Relaxed structures: SrWO4

Films of SrWO4 with (001) faces were cut to different thicknesses. Each has the bulk's composition, and bare surfaces. Indices refer to the conventional cell of the ordered crystal (I41/a). The in-plane lattice was held at the bulk's, and all atoms relaxed.

The (001) surface of SrWO4 (I41/a), 5.9 Å film, relaxed in r2SCAN (VASP):
12
Lattice="5.4452 0.0008 0 -0.0005 5.445 0 0 0 17.9377" pbc="T T F"
O 1.125 0.885 6.588
O 4.319 4.561 6.588
Sr 2.722 2.723 7.507
W 0 0 7.63
O 4.482 1.282 8.517
O 0.963 4.164 8.517
O 1.759 1.281 9.42
O 3.686 4.165 9.42
W 2.723 0 10.308
Sr 0 2.722 10.431
O 3.848 0.885 11.35
O 1.597 4.56 11.35

The (001) surface of SrWO4 (I41/a), 5.9 Å film, relaxed in LDA (SIESTA):
12
Lattice="5.3486 0.0019 0 0.0006 5.3527 0 0 0 17.9377" pbc="T T F"
O 1.05 0.921 6.671
O 4.299 4.434 6.671
Sr 2.675 2.677 7.512
W 0 0 7.75
O 4.29 1.249 8.591
O 1.059 4.106 8.591
O 1.616 1.248 9.346
O 3.733 4.107 9.346
W 2.674 0.001 10.187
Sr 0 2.676 10.426
O 3.724 0.922 11.267
O 1.625 4.433 11.267

The (001) surface of SrWO4 (I41/a), 8.9 Å film, relaxed in r2SCAN (VASP):
18
Lattice="5.4452 0.0008 0 -0.0005 5.445 0 0 0 20.8926" pbc="T T F"
O 1.181 0.852 6.535
O 4.263 4.594 6.535
W 0 0 7.548
Sr 2.722 2.723 7.503
O 4.569 1.304 8.47
O 0.876 4.142 8.47
O 1.898 1.256 9.458
O 3.547 4.19 9.458
W 2.723 0 10.448
Sr 0 2.722 10.446
O 3.979 0.826 11.436
O 1.466 4.62 11.436
O 1.419 1.846 12.421
O 4.026 3.6 12.421
W 2.722 2.723 13.343
Sr 0 0 13.39
O 3.573 1.542 14.357
O 1.871 3.904 14.357

The (001) surface of SrWO4 (I41/a), 8.9 Å film, relaxed in LDA (SIESTA):
18
Lattice="5.3486 0.0019 0 0.0006 5.3527 0 0 0 20.8926" pbc="T T F"
O 1.147 0.857 6.653
O 4.202 4.498 6.653
Sr 2.675 2.677 7.566
W 0 0 7.69
O 4.431 1.299 8.577
O 0.918 4.055 8.577
O 1.799 1.211 9.448
O 3.551 4.143 9.448
W 2.674 0.001 10.445
Sr 0 2.676 10.446
O 3.884 0.876 11.443
O 1.465 4.478 11.443
O 1.377 1.76 12.317
O 3.972 3.595 12.317
W 2.675 2.677 13.204
Sr 0 0 13.325
O 3.531 1.53 14.24
O 1.819 3.825 14.24

The (001) surface of SrWO4 (I41/a), 11.8 Å film, relaxed in r2SCAN (VASP):
24
Lattice="5.4452 0.0008 0 -0.0005 5.445 0 0 0 23.8464" pbc="T T F"
O 1.174 0.858 6.524
O 4.27 4.588 6.524
W 0 0 7.54
Sr 2.722 2.723 7.483
O 4.56 1.295 8.466
O 0.885 4.151 8.466
O 1.899 1.283 9.431
O 3.546 4.163 9.431
W 2.723 0 10.394
Sr 0 2.722 10.437
O 3.986 0.774 11.403
O 1.459 4.672 11.403
O 1.459 1.949 12.443
O 3.985 3.497 12.443
Sr 0 0 13.409
W 2.722 2.723 13.452
O 3.546 1.44 14.416
O 1.899 4.006 14.416
O 0.885 1.428 15.38
O 4.559 4.017 15.38
W 0 2.722 16.307
Sr 2.723 0 16.363
O 4.27 1.866 17.323
O 1.174 3.58 17.323

The (001) surface of SrWO4 (I41/a), 11.8 Å film, relaxed in LDA (SIESTA):
24
Lattice="5.3486 0.0019 0 0.0006 5.3527 0 0 0 23.8464" pbc="T T F"
O 1.123 0.876 6.687
O 4.226 4.478 6.687
Sr 2.675 2.677 7.582
W 0 0 7.732
O 4.401 1.273 8.628
O 0.948 4.082 8.628
O 1.789 1.263 9.447
O 3.561 4.092 9.447
W 2.674 0.001 10.385
Sr 0 2.676 10.498
O 3.9 0.786 11.419
O 1.449 4.569 11.419
O 1.449 1.892 12.427
O 3.9 3.462 12.427
Sr 0 0 13.348
W 2.675 2.677 13.461
O 3.56 1.415 14.399
O 1.789 3.939 14.399
O 0.948 1.405 15.218
O 4.401 3.949 15.218
W 0 2.676 16.114
Sr 2.674 0.001 16.265
O 4.226 1.802 17.16
O 1.123 3.552 17.16
